Hexagonal NbAuGa from first principles

This crystal was modelled from ZrAuGa (P-6m2) by replacing Zr by Nb.

PBEsol: plane-wave DFT (VASP), gave the structure
HSEsol: hybrid DFT (VASP), relaxed for itself
PET-MAD-S 1.6: machine-learned potential, relaxed for itself
r2SCAN: meta-GGA DFT (VASP), relaxed for itself

Computing times, on virtual CPUs of a shared AMD EPYC server
Method | k-points | One run
PBEsol (VASP) | 10×10×6 | not given
r2SCAN (VASP) | 10×10×6 | not given
OFR2 (VASP) | 10×10×6 | not given
HSEsol (VASP) | 8×8×6 | not given
RPA@r2SCAN (VASP) | n/a | not given
PET-MAD-S 1.6 | n/a | under 1 s on 1 CPU
PBEsol+DMFT (w2dynamics) | 18×14×14 | 8.7 min on 8 CPUs
One run is the wall time to compute the 6-atom cell from scratch, at fixed geometry with those k-points, plus any analysis of its bands, orbitals and charges, which differs between methods. HSEsol (VASP) takes its exact exchange from every second k-point along each axis. The RPA's time for a cell covers about twenty starts of its program, on the primitive cell and several k-meshes, which count as one run. DMFT's k-points and times are for primitive cells, which can have fewer atoms, and one run covers its bands and all the iterations of its loop.

HSEsol tends to make a metal's bands too wide and its moments too large, so a GGA is often nearer to measurement. HSEsol is HSE06's screened hybrid on PBEsol in place of PBE. The density of states is a broadened average over interpolated bands, and can be 20% or more from the value at the Fermi level itself.

Property | PBEsol | HSEsol | PET-MAD-S 1.6 | r2SCAN
Formation energy (eV/atom) | −0.237 | n/a | −0.209 | −0.220
Volume per atom (Å³) | 16.37 | 16.26 | 16.76 | 16.71
Bulk modulus (GPa) | 178 | n/a | 170 | 173
Density of states within 0.4 eV of E_F (states/eV per atom) | 0.62 | 0.42 | n/a | 0.58
Shear modulus (GPa) | 72 | n/a | 58 | 67
Debye temperature from elasticity (K) | 321 | n/a | 288 | 309

It has no band gap in PBEsol, and the states at the Fermi level are mainly Nb d. It has none in HSEsol either. Dynamical mean-field theory (PBEsol+DMFT in w2dynamics; U = 3 eV and J = 0.48 eV on Nb d) describes the paramagnet at 600 K. Such results depend on U and J. The paramagnet is a Fermi liquid. It has a mass enhancement of 1.2 and no large unscreened d moment.

At 0 K, PBEsol finds no imaginary vibration at the zone centre, though PET-MAD-S 1.6 finds a vibration that is very soft or unstable. The RPA's numerical error is about 5 meV per atom in a crystal with a clear gap and 15 in one without, or at times three times that, so it doesn't resolve smaller differences. In RPA@r2SCAN (VASP), at the PBEsol geometry and so with some strain energy, this crystal's formation energy from the elements is −0.228 eV/atom.

The crystal is hexagonal (P-6m2). Its 6-atom cell in fractional coordinates:
a, b, c = 4.378, 4.378, 5.918 Å; α, β, γ = 90°, 90°, 120°
Ga 0.6667 0.3333 0.25
Ga 0.6667 0.3333 0.75
Nb 0 0 0
Nb 0 0 0.5
Au 0.3333 0.6667 0.25
Au 0.3333 0.6667 0.75